Relaxed structures: In2Al2NAs3

The amount of Cd in In2Al2NAs3 was varied, by putting it in place of one In atom (next to 2 As and 2 N) in cells of 32 and 16 atoms. In each cell the atoms and the lattice relaxed.

In2Al2NAs3 (Amm2), relaxed in r2SCAN+D4:
{"group": "Amm2", "cell": {"a": 3.998, "b": 7.837, "c": 10.997}, "sites": [["Al", "4e", 0.5, 0.2067, 0.3908], ["As", "2b", 0.5, 0, 0.9768], ["As", "4d", 0, 0.2474, 0.2662], ["In", "2a", 0, 0, 0.1184], ["In", "2a", 0, 0, 0.6047], ["N", "2b", 0.5, 0, 0.486]]}

In2Al2NAs3 (Amm2), relaxed in HSE06:
{"group": "Amm2", "cell": {"a": 4.011, "b": 7.863, "c": 11.01}, "sites": [["Al", "4e", 0.5, 0.2057, 0.3909], ["As", "2b", 0.5, 0, 0.9762], ["As", "4d", 0, 0.246, 0.2659], ["In", "2a", 0, 0, 0.1172], ["In", "2a", 0, 0, 0.606], ["N", "2b", 0.5, 0, 0.4871]]}

Cd substituting for In (next to 2 As and 2 N) in In2Al2NAs3 (Amm2), 12.5% Cd, relaxed in r2SCAN:
{"group": "Cmm2", "cell": {"a": 7.974, "b": 15.625, "c": 11.163}, "sites": [["Al", "8f", 0.2461, 0.3967, 0.3897], ["Al", "8f", 0.2493, 0.147, 0.8909], ["As", "4c", 0.25, 0.25, 0.4807], ["As", "4d", 0.249, 0.5, 0.9796], ["As", "4e", 0, 0.1221, 0.7702], ["As", "4e", 0, 0.1244, 0.2677], ["As", "4e", 0, 0.3728, 0.2625], ["As", "4e", 0, 0.3748, 0.7656], ["Cd", "2a", 0, 0, 0.598], ["In", "2a", 0, 0, 0.1214], ["In", "2b", 0, 0.5, 0.1224], ["In", "2b", 0, 0.5, 0.5989], ["In", "4e", 0, 0.2467, 0.6239], ["In", "4e", 0, 0.2483, 0.1024], ["N", "4c", 0.25, 0.25, 0.9864], ["N", "4d", 0.2356, 0.5, 0.4795]]}

Cd substituting for In (next to 2 As and 2 N) in In2Al2NAs3 (Amm2), 12.5% Cd, relaxed in PBEsol:
{"group": "Cmm2", "cell": {"a": 7.925, "b": 15.724, "c": 11.038}, "sites": [["Al", "8f", 0.2466, 0.398, 0.3915], ["Al", "8f", 0.2488, 0.1485, 0.8915], ["As", "4c", 0.25, 0.25, 0.4765], ["As", "4d", 0.2486, 0.5, 0.974], ["As", "4e", 0, 0.121, 0.769], ["As", "4e", 0, 0.1239, 0.2673], ["As", "4e", 0, 0.3733, 0.2629], ["As", "4e", 0, 0.3743, 0.7654], ["Cd", "2a", 0, 0, 0.597], ["In", "2a", 0, 0, 0.1194], ["In", "2b", 0, 0.5, 0.121], ["In", "2b", 0, 0.5, 0.6015], ["In", "4e", 0, 0.2464, 0.6237], ["In", "4e", 0, 0.2484, 0.1029], ["N", "4c", 0.25, 0.25, 0.9892], ["N", "4d", 0.2373, 0.5, 0.4835]]}

Cd substituting for In (next to 2 As and 2 N) in In2Al2NAs3 (Amm2), 12.5% Cd, relaxed in r2SCAN+D4:
{"group": "Cmm2", "cell": {"a": 7.94, "b": 15.596, "c": 11.112}, "sites": [["Al", "8f", 0.2462, 0.3968, 0.39], ["Al", "8f", 0.2493, 0.1471, 0.8908], ["As", "4c", 0.25, 0.25, 0.4802], ["As", "4d", 0.249, 0.5, 0.9788], ["As", "4e", 0, 0.1219, 0.77], ["As", "4e", 0, 0.1244, 0.2677], ["As", "4e", 0, 0.3727, 0.2625], ["As", "4e", 0, 0.3749, 0.7655], ["Cd", "2a", 0, 0, 0.5978], ["In", "2a", 0, 0, 0.1213], ["In", "2b", 0, 0.5, 0.1223], ["In", "2b", 0, 0.5, 0.5994], ["In", "4e", 0, 0.2467, 0.6241], ["In", "4e", 0, 0.2482, 0.1023], ["N", "4c", 0.25, 0.25, 0.9868], ["N", "4d", 0.2358, 0.5, 0.48]]}

Cd substituting for In (next to 2 As and 2 N) in In2Al2NAs3 (Amm2), 12.5% Cd, relaxed in HSE06:
{"group": "Cmm2", "cell": {"a": 7.956, "b": 15.655, "c": 11.144}, "sites": [["Al", "8f", 0.2459, 0.3972, 0.3899], ["Al", "8f", 0.2494, 0.1478, 0.8912], ["As", "4c", 0.25, 0.25, 0.4797], ["As", "4d", 0.2491, 0.5, 0.978], ["As", "4e", 0, 0.1226, 0.7702], ["As", "4e", 0, 0.1241, 0.2671], ["As", "4e", 0, 0.3731, 0.2618], ["As", "4e", 0, 0.3748, 0.7652], ["Cd", "2a", 0, 0, 0.5995], ["In", "2a", 0, 0, 0.1209], ["In", "2b", 0, 0.5, 0.1216], ["In", "2b", 0, 0.5, 0.5991], ["In", "4e", 0, 0.2469, 0.624], ["In", "4e", 0, 0.2482, 0.1031], ["N", "4c", 0.25, 0.25, 0.9879], ["N", "4d", 0.235, 0.5, 0.4803]]}

Cd substituting for In (next to 2 As and 2 N) in In2Al2NAs3 (Amm2), 25% Cd, relaxed in r2SCAN:
16
Lattice="-4.0041 -3.783 5.7353 4.0041 3.783 5.7353 -4.0041 3.783 5.7353" pbc="T T T"
Cd 0 0 4.741
As -1.995 3.783 5.872
As 1.995 3.783 5.872
N -2.11 0 5.967
Al -2.045 -1.587 7.003
Al -2.045 1.587 7.003
As -4.004 -2 8.412
As 0 1.927 8.372
As -4.004 2 8.412
In -4.004 0 10.019
In 0 0 10.044
In 0 3.783 10.377
N -1.894 3.783 11.702
Al -1.959 2.196 12.738
Al -1.959 5.37 12.738
As -4.004 1.856 14.108

Cd substituting for In (next to 2 As and 2 N) in In2Al2NAs3 (Amm2), 25% Cd, relaxed in PBEsol:
16
Lattice="-3.9591 -3.8239 5.6662 3.9591 3.8239 5.6662 -3.9591 3.8239 5.6662" pbc="T T T"
As 0 1.761 2.652
Cd 0 0 4.698
As -1.935 3.824 5.844
As 1.935 3.824 5.844
N -2.078 0 5.866
Al -2.022 -1.583 6.912
Al -2.022 1.583 6.912
As 0 1.934 8.29
As -3.959 2.063 8.319
In -3.959 0 9.828
In 0 0 9.953
In 0 3.824 10.227
N -1.881 3.824 11.532
Al -1.937 2.241 12.578
Al -1.937 5.407 12.578
As -3.959 1.89 13.956

Cd substituting for In (next to 2 As and 2 N) in In2Al2NAs3 (Amm2), 25% Cd, relaxed in r2SCAN+D4:
16
Lattice="-3.9877 -3.7688 5.7168 3.9877 3.7688 5.7168 -3.9877 3.7688 5.7168" pbc="T T T"
Cd 0 0 4.739
N -2.102 0 5.946
As -1.983 3.769 5.852
As 1.983 3.769 5.852
Al -2.037 -1.584 6.981
Al -2.037 1.584 6.981
As 0 1.925 8.345
As -3.988 -2.005 8.386
As -3.988 2.005 8.386
In -3.988 0 9.976
In 0 0 10.009
In 0 3.769 10.345
N -1.886 3.769 11.663
Al -1.951 2.185 12.698
Al -1.951 5.353 12.698
As -3.988 1.844 14.062

Cd substituting for In (next to 2 As and 2 N) in In2Al2NAs3 (Amm2), 25% Cd, relaxed in HSE06:
16
Lattice="-4.0166 -3.7497 5.7606 4.0166 3.7497 5.7606 -4.0166 3.7497 5.7606" pbc="T T T"
Cd 0 0 4.793
As -2.005 3.75 5.875
As 2.005 3.75 5.875
N -2.12 0 5.993
Al -2.048 -1.58 7.036
Al -2.048 1.58 7.036
As -4.017 -1.997 8.442
As 0 1.923 8.406
As -4.017 1.997 8.442
In -4.017 0 10.072
In 0 0 10.083
In 0 3.75 10.445
N -1.896 3.75 11.754
Al -1.968 2.17 12.797
Al -1.968 5.329 12.797
As -4.017 1.826 14.167
